Relaxed structures: Ni3CuAl3

In Ni3CuAl3, every Ni atom was replaced by Co, Ir or Pt. Each began in the structure of Ni3CuAl3, and the atoms and the lattice relaxed within its symmetry.

Ni3CuAl3 (R3m), relaxed in r2SCAN (VASP):
{"group": "R3m", "cell": {"a": 2.672, "c": 42.266}, "sites": [["Al", "3a", 0, 0, 0.2813], ["Al", "3a", 0, 0, 0.4349], ["Al", "3a", 0, 0, 0.7129], ["Cu", "3a", 0, 0, 0.9975], ["Ni", "3a", 0, 0, 0.1453], ["Ni", "3a", 0, 0, 0.5703], ["Ni", "3a", 0, 0, 0.8578]]}

Co3CuAl3 (R3m), spin-polarized, relaxed in r2SCAN (VASP):
{"group": "R3m", "cell": {"a": 2.678, "c": 42.867}, "sites": [["Al", "3a", 0, 0, 0.2824], ["Al", "3a", 0, 0, 0.4337], ["Al", "3a", 0, 0, 0.7124], ["Co", "3a", 0, 0, 0.1462], ["Co", "3a", 0, 0, 0.5696], ["Co", "3a", 0, 0, 0.8578], ["Cu", "3a", 0, 0, 0.9978]]}

Co3CuAl3 (R3m), spin-polarized, relaxed in PBEsol (VASP):
{"group": "R3m", "cell": {"a": 2.662, "c": 42.378}, "sites": [["Al", "3a", 0, 0, 0.2873], ["Al", "3a", 0, 0, 0.5648], ["Al", "3a", 0, 0, 0.719], ["Co", "3a", 0, 0, 0.1421], ["Co", "3a", 0, 0, 0.4311], ["Co", "3a", 0, 0, 0.8529], ["Cu", "3a", 0, 0, 0.0028]]}

Ir3CuAl3 (R3m), relaxed in PBEsol (VASP):
{"group": "R3m", "cell": {"a": 2.77, "c": 44.243}, "sites": [["Al", "3a", 0, 0, 0.2872], ["Al", "3a", 0, 0, 0.4293], ["Al", "3a", 0, 0, 0.711], ["Cu", "3a", 0, 0, 0.9993], ["Ir", "3a", 0, 0, 0.1411], ["Ir", "3a", 0, 0, 0.5742], ["Ir", "3a", 0, 0, 0.8579]]}

Pt3CuAl3 (R3m), relaxed in PBEsol (VASP):
{"group": "R3m", "cell": {"a": 2.816, "c": 44.389}, "sites": [["Al", "3a", 0, 0, 0.2894], ["Al", "3a", 0, 0, 0.5717], ["Al", "3a", 0, 0, 0.7119], ["Cu", "3a", 0, 0, 0.0005], ["Pt", "3a", 0, 0, 0.1422], ["Pt", "3a", 0, 0, 0.4227], ["Pt", "3a", 0, 0, 0.8617]]}

Ir3CuAl3 (R3m), held on the lattice of Ni3CuAl3, relaxed in r2SCAN (VASP):
{"group": "R3m", "cell": {"a": 2.672, "c": 42.264}, "sites": [["Al", "3a", 0, 0, 0.2892], ["Al", "3a", 0, 0, 0.4268], ["Al", "3a", 0, 0, 0.7108], ["Cu", "3a", 0, 0, 0.0003], ["Ir", "3a", 0, 0, 0.1393], ["Ir", "3a", 0, 0, 0.5758], ["Ir", "3a", 0, 0, 0.8577]]}

Ir3CuAl3 (R3m), held on the lattice of Ni3CuAl3, relaxed in PBEsol (VASP):
{"group": "R3m", "cell": {"a": 2.673, "c": 42.217}, "sites": [["Al", "3a", 0, 0, 0.2893], ["Al", "3a", 0, 0, 0.573], ["Al", "3a", 0, 0, 0.7108], ["Cu", "3a", 0, 0, 0.9998], ["Ir", "3a", 0, 0, 0.1423], ["Ir", "3a", 0, 0, 0.4245], ["Ir", "3a", 0, 0, 0.8603]]}
